Relaxed structures: Ti3Ni2Zn

Shear strain was applied to Ti3Ni2Zn between [001] and [110]. The strain is the decrease of the right angle between them, in hundredths of a radian. Only the atoms relaxed in the strained cells.

Ti3Ni2Zn (P4/mmm), unstable to distortion according to a learned potential, relaxed in PBEsol (GPAW):
{"group": "P4/mmm", "cell": {"a": 3.024, "c": 8.984}, "sites": [["Ni", "2h", 0.5, 0.5, 0.1614], ["Ti", "1a", 0, 0, 0], ["Ti", "2g", 0, 0, 0.3187], ["Zn", "1d", 0.5, 0.5, 0.5]]}

Ti3Ni2Zn (P4/mmm), +0.75% shear strain between [001] and [110], relaxed in r2SCAN (VASP):
{"group": "C2/m", "cell": {"a": 4.277, "b": 4.277, "c": 9.18, "beta": 90.43}, "sites": [["Ni", "4i", 0.0012, 0.5, 0.8393], ["Ti", "2a", 0, 0, 0], ["Ti", "4i", 0.0016, 0, 0.6814], ["Zn", "2d", 0, 0.5, 0.5]]}

Ti3Ni2Zn (P4/mmm), +0.75% shear strain between [001] and [110], relaxed in PBEsol (GPAW):
{"group": "C2/m", "cell": {"a": 4.278, "b": 4.277, "c": 8.981, "beta": 90.43}, "sites": [["Ni", "4i", 0.001, 0.5, 0.8386], ["Ti", "2a", 0, 0, 0], ["Ti", "4i", 0.0014, 0, 0.6812], ["Zn", "2d", 0, 0.5, 0.5]]}

Ti3Ni2Zn (P4/mmm), +1.5% shear strain between [001] and [110], relaxed in r2SCAN (VASP):
{"group": "C2/m", "cell": {"a": 4.277, "b": 4.277, "c": 9.18, "beta": 90.86}, "sites": [["Ni", "4i", 0.0024, 0.5, 0.8391], ["Ti", "2a", 0, 0, 0], ["Ti", "4i", 0.0032, 0, 0.6814], ["Zn", "2d", 0, 0.5, 0.5]]}

Ti3Ni2Zn (P4/mmm), +1.5% shear strain between [001] and [110], relaxed in PBEsol (GPAW):
{"group": "C2/m", "cell": {"a": 4.278, "b": 4.277, "c": 8.981, "beta": 90.86}, "sites": [["Ni", "4i", 0.002, 0.5, 0.8385], ["Ti", "2a", 0, 0, 0], ["Ti", "4i", 0.0028, 0, 0.6812], ["Zn", "2d", 0, 0.5, 0.5]]}

Ti3Ni2Zn (P4/mmm), +2.25% shear strain between [001] and [110], relaxed in r2SCAN (VASP):
{"group": "C2/m", "cell": {"a": 4.277, "b": 4.277, "c": 9.181, "beta": 91.29}, "sites": [["Ni", "4i", 0.0037, 0.5, 0.8389], ["Ti", "2a", 0, 0, 0], ["Ti", "4i", 0.0048, 0, 0.6814], ["Zn", "2d", 0, 0.5, 0.5]]}

Ti3Ni2Zn (P4/mmm), +2.25% shear strain between [001] and [110], relaxed in PBEsol (GPAW):
{"group": "C2/m", "cell": {"a": 4.278, "b": 4.277, "c": 8.981, "beta": 91.29}, "sites": [["Ni", "4i", 0.003, 0.5, 0.8384], ["Ti", "2a", 0, 0, 0], ["Ti", "4i", 0.0041, 0, 0.6812], ["Zn", "2d", 0, 0.5, 0.5]]}
